Relaxed structures: CuAgGa2Br8

Hydrostatic pressure was applied to CuAgGa2Br8. The atoms and the lattice relaxed at each pressure.

CuAgGa2Br8 (C2), relaxed in r2SCAN+D3(BJ) (our DFT code):
{"group": "C2", "cell": {"a": 8.168, "b": 10.715, "c": 8.24, "beta": 90.04}, "sites": [["Ag", "2a", 0, 0.0001, 0], ["Br", "4c", 0.0069, 0.8726, 0.2776], ["Br", "4c", 0.0174, 0.3725, 0.7484], ["Br", "4c", 0.227, 0.6383, 0.0136], ["Br", "4c", 0.2471, 0.1181, 0.5143], ["Cu", "2b", 0, 0.4969, 0.5], ["Ga", "4c", 0.243, 0.75, 0.2576]]}

CuAgGa2Br8 (C2), relaxed in LDA (CP2K):
{"group": "C2", "cell": {"a": 7.919, "b": 10.635, "c": 7.972, "beta": 90.05}, "sites": [["Ag", "2a", 0, 0, 0], ["Br", "4c", 0.0005, 0.1279, 0.7208], ["Br", "4c", 0.0105, 0.6249, 0.2463], ["Br", "4c", 0.2255, 0.3629, 0.9965], ["Br", "4c", 0.2422, 0.883, 0.49], ["Cu", "2b", 0, 0.5025, 0.5], ["Ga", "4c", 0.2449, 0.2501, 0.7452]]}

CuAgGa2Br8 (C2), at 1.5 GPa, relaxed in r2SCAN (our DFT code):
{"group": "C2", "cell": {"a": 7.931, "b": 10.702, "c": 8.039, "beta": 90.12}, "sites": [["Ag", "2a", 0, 0.0042, 0], ["Br", "4c", 0.0004, 0.1306, 0.719], ["Br", "4c", 0.0109, 0.6248, 0.246], ["Br", "4c", 0.2266, 0.3606, 0.9933], ["Br", "4c", 0.24, 0.8812, 0.4902], ["Cu", "2b", 0, 0.5013, 0.5], ["Ga", "4c", 0.2456, 0.2501, 0.7435]]}

CuAgGa2Br8 (C2), at 1.5 GPa, relaxed in PBEsol (our DFT code):
{"group": "C2", "cell": {"a": 7.829, "b": 10.568, "c": 7.899, "beta": 90.07}, "sites": [["Ag", "2a", 0, 0.0018, 0], ["Br", "4c", 0.0028, 0.1288, 0.2813], ["Br", "4c", 0.0072, 0.624, 0.2438], ["Br", "4c", 0.2244, 0.3627, 0.9986], ["Br", "4c", 0.2391, 0.8826, 0.4938], ["Cu", "2b", 0, 0.5016, 0.5], ["Ga", "4c", 0.2454, 0.2501, 0.7447]]}

CuAgGa2Br8 (C2), at 1.5 GPa, relaxed in LDA (CP2K):
{"group": "C2", "cell": {"a": 7.664, "b": 10.531, "c": 7.73, "beta": 90.13}, "sites": [["Ag", "2a", 0, 0.0021, 0], ["Br", "4c", 0.0024, 0.6231, 0.2392], ["Br", "4c", 0.0077, 0.131, 0.2831], ["Br", "4c", 0.2229, 0.3622, 0.0051], ["Br", "4c", 0.2346, 0.8819, 0.4974], ["Cu", "2b", 0, 0.5011, 0.5], ["Ga", "4c", 0.247, 0.2502, 0.746]]}

CuAgGa2Br8 (C2), at 3 GPa, relaxed in r2SCAN (our DFT code) (doubtful: two programs disagree under PBEsol):
{"group": "C2", "cell": {"a": 7.725, "b": 10.592, "c": 7.834, "beta": 90.2}, "sites": [["Ag", "2a", 0, 0.006, 0], ["Br", "4c", 0.0043, 0.6231, 0.2403], ["Br", "4c", 0.0056, 0.1328, 0.2839], ["Br", "4c", 0.2248, 0.3603, 0.0006], ["Br", "4c", 0.2342, 0.8806, 0.4961], ["Cu", "2b", 0, 0.5001, 0.5], ["Ga", "4c", 0.2477, 0.2502, 0.7444]]}

CuAgGa2Br8 (C2), at 3 GPa, relaxed in PBEsol (our DFT code) (doubtful: two programs disagree under PBEsol):
{"group": "C2", "cell": {"a": 7.624, "b": 10.448, "c": 7.701, "beta": 90.16}, "sites": [["Ag", "2a", 0, 0.0038, 0], ["Br", "4c", 0.0001, 0.6224, 0.2379], ["Br", "4c", 0.0092, 0.1313, 0.2846], ["Br", "4c", 0.2224, 0.3622, 0.006], ["Br", "4c", 0.2328, 0.8818, 0.4999], ["Cu", "2b", 0, 0.5004, 0.5], ["Ga", "4c", 0.2477, 0.2502, 0.7455]]}

CuAgGa2Br8 (C2), at 3 GPa, relaxed in LDA (CP2K):
{"group": "C2", "cell": {"a": 7.53, "b": 10.388, "c": 7.596, "beta": 90.21}, "sites": [["Ag", "2a", 0, 0.0034, 0], ["Br", "4c", 0.0032, 0.6222, 0.7649], ["Br", "4c", 0.0118, 0.1323, 0.2856], ["Br", "4c", 0.2212, 0.362, 0.0102], ["Br", "4c", 0.2304, 0.8814, 0.5023], ["Cu", "2b", 0, 0.5003, 0.5], ["Ga", "4c", 0.2487, 0.2503, 0.7465]]}

CuAgGa2Br8 (C2), at 4.5 GPa, relaxed in r2SCAN (our DFT code):
{"group": "C2", "cell": {"a": 7.598, "b": 10.455, "c": 7.708, "beta": 90.23}, "sites": [["Ag", "2a", 0, 0.0069, 0], ["Br", "4c", 0.0004, 0.6222, 0.7633], ["Br", "4c", 0.0094, 0.1337, 0.2859], ["Br", "4c", 0.2233, 0.3603, 0.0051], ["Br", "4c", 0.2307, 0.8802, 0.5006], ["Cu", "2b", 0, 0.4997, 0.5], ["Ga", "4c", 0.249, 0.2503, 0.7447]]}

CuAgGa2Br8 (C2), at 4.5 GPa, relaxed in PBEsol (our DFT code):
{"group": "C2", "cell": {"a": 7.503, "b": 10.302, "c": 7.581, "beta": 90.21}, "sites": [["Ag", "2a", 0, 0.0048, 0], ["Br", "4c", 0.0049, 0.6215, 0.7658], ["Br", "4c", 0.0131, 0.1324, 0.2867], ["Br", "4c", 0.2208, 0.3621, 0.0107], ["Br", "4c", 0.2291, 0.8814, 0.5046], ["Cu", "2b", 0, 0.4998, 0.5], ["Ga", "4c", 0.2491, 0.2503, 0.7459]]}

CuAgGa2Br8 (C2), at 4.5 GPa, relaxed in LDA (CP2K):
{"group": "C2", "cell": {"a": 7.438, "b": 10.24, "c": 7.505, "beta": 90.24}, "sites": [["Ag", "2a", 0, 0.0041, 0], ["Br", "4c", 0.0074, 0.6216, 0.7677], ["Br", "4c", 0.0146, 0.133, 0.2874], ["Br", "4c", 0.2197, 0.362, 0.0136], ["Br", "4c", 0.2276, 0.8811, 0.5063], ["Cu", "2b", 0, 0.4998, 0.5], ["Ga", "4c", 0.2499, 0.7504, 0.2534]]}

CuAgGa2Br8 (C2), at 6 GPa, relaxed in r2SCAN (our DFT code) (doubtful: two programs disagree under PBEsol):
{"group": "C2", "cell": {"a": 7.51, "b": 10.315, "c": 7.616, "beta": 90.28}, "sites": [["Ag", "2a", 0, 0.0073, 0], ["Br", "4c", 0.0041, 0.6216, 0.766], ["Br", "4c", 0.012, 0.1341, 0.2875], ["Br", "4c", 0.222, 0.3604, 0.0086], ["Br", "4c", 0.2283, 0.8801, 0.5039], ["Cu", "2b", 0, 0.4994, 0.5], ["Ga", "4c", 0.2499, 0.2503, 0.7451]]}

CuAgGa2Br8 (C2), at 6 GPa, relaxed in PBEsol (our DFT code) (doubtful: two programs disagree under PBEsol):
{"group": "C2", "cell": {"a": 7.42, "b": 10.153, "c": 7.498, "beta": 90.21}, "sites": [["Ag", "2a", 0, 0.0053, 0], ["Br", "4c", 0.0088, 0.621, 0.7685], ["Br", "4c", 0.0158, 0.133, 0.2884], ["Br", "4c", 0.2192, 0.3621, 0.0139], ["Br", "4c", 0.2265, 0.8811, 0.5083], ["Cu", "2b", 0, 0.4994, 0.5], ["Ga", "4c", 0.2498, 0.7504, 0.254]]}

CuAgGa2Br8 (C2), at 6 GPa, relaxed in r2SCAN+D3(BJ) (our DFT code):
{"group": "C2", "cell": {"a": 7.465, "b": 10.233, "c": 7.569, "beta": 90.27}, "sites": [["Ag", "2a", 0, 0.0075, 0], ["Br", "4c", 0.0061, 0.6213, 0.7673], ["Br", "4c", 0.0134, 0.1344, 0.2883], ["Br", "4c", 0.2212, 0.3605, 0.0103], ["Br", "4c", 0.227, 0.88, 0.5059], ["Cu", "2b", 0, 0.4993, 0.5], ["Ga", "4c", 0.2495, 0.7504, 0.2549]]}

CuAgGa2Br8 (C2), at 6 GPa, relaxed in LDA (CP2K):
{"group": "C2", "cell": {"a": 7.37, "b": 10.096, "c": 7.439, "beta": 90.26}, "sites": [["Ag", "2a", 0, 0.0046, 0], ["Br", "4c", 0.0109, 0.6211, 0.7699], ["Br", "4c", 0.0166, 0.1335, 0.2889], ["Br", "4c", 0.2183, 0.362, 0.0162], ["Br", "4c", 0.2254, 0.8809, 0.5095], ["Cu", "2b", 0, 0.4995, 0.5], ["Ga", "4c", 0.2488, 0.7505, 0.2533]]}
